Relaxed structures: C2H2Cl4

In C2H2Cl4, every C atom was replaced by Si or Ge. Each began in the structure of C2H2Cl4, and the atoms and the lattice relaxed within its symmetry.

C2H2Cl4 (P21/c), relaxed in HSE06+D3 (VASP):
{"group": "P2_1/c", "cell": {"a": 6.537, "b": 6.316, "c": 7.627, "beta": 106.53}, "sites": [["C", "4e", 0.1087, 0.515, 0.9826], ["Cl", "4e", 0.1847, 0.7168, 0.5097], ["Cl", "4e", 0.3034, 0.1416, 0.6345], ["H", "4e", 0.1023, 0.0316, 0.3438]]}

C2H2Cl4 (P21/c), relaxed in LDA (CP2K):
{"group": "P2_1/c", "cell": {"a": 6.187, "b": 5.902, "c": 6.975, "beta": 105.91}, "sites": [["C", "4e", 0.1123, 0.5145, 0.9776], ["Cl", "4e", 0.1948, 0.6976, 0.5064], ["Cl", "4e", 0.3196, 0.1551, 0.6407], ["H", "4e", 0.1031, 0.0357, 0.3237]]}

Si2H2Cl4 (P21/c), relaxed in HSE06+D3 (VASP):
{"group": "P2_1/c", "cell": {"a": 7.261, "b": 6.742, "c": 8.543, "beta": 105.67}, "sites": [["Cl", "4e", 0.2067, 0.6777, 0.4923], ["Cl", "4e", 0.3512, 0.1241, 0.6472], ["H", "4e", 0.1572, 0.0431, 0.3131], ["Si", "4e", 0.1489, 0.5253, 0.9749]]}

Si2H2Cl4 (P21/c), relaxed in LDA (CP2K):
{"group": "P2_1/c", "cell": {"a": 6.732, "b": 6.288, "c": 7.921, "beta": 105.13}, "sites": [["Cl", "4e", 0.2127, 0.6526, 0.4847], ["Cl", "4e", 0.3768, 0.1284, 0.6568], ["H", "4e", 0.1697, 0.0486, 0.2957], ["Si", "4e", 0.1572, 0.5267, 0.9693]]}

Ge2H2Cl4 (P21/c), relaxed in HSE06+D3 (VASP):
{"group": "P2_1/c", "cell": {"a": 7.344, "b": 6.878, "c": 8.461, "beta": 105.05}, "sites": [["Cl", "4e", 0.2084, 0.6708, 0.4878], ["Cl", "4e", 0.3606, 0.1232, 0.6524], ["Ge", "4e", 0.1503, 0.5231, 0.9677], ["H", "4e", 0.1662, 0.0446, 0.3011]]}

Ge2H2Cl4 (P21/c), relaxed in rVV10 (our DFT code):
{"group": "P2_1/c", "cell": {"a": 7.183, "b": 6.526, "c": 8.052, "beta": 105.43}, "sites": [["Cl", "4e", 0.2145, 0.649, 0.4787], ["Cl", "4e", 0.3779, 0.1348, 0.6572], ["Ge", "4e", 0.1535, 0.5209, 0.9605], ["H", "4e", 0.1677, 0.0528, 0.2829]]}

Ge2H2Cl4 (P21/c), relaxed in LDA (CP2K):
{"group": "P2_1/c", "cell": {"a": 6.873, "b": 6.372, "c": 7.753, "beta": 104.84}, "sites": [["Cl", "4e", 0.2145, 0.6473, 0.4807], ["Cl", "4e", 0.3807, 0.1352, 0.6597], ["Ge", "4e", 0.1555, 0.522, 0.9602], ["H", "4e", 0.1736, 0.0492, 0.2795]]}
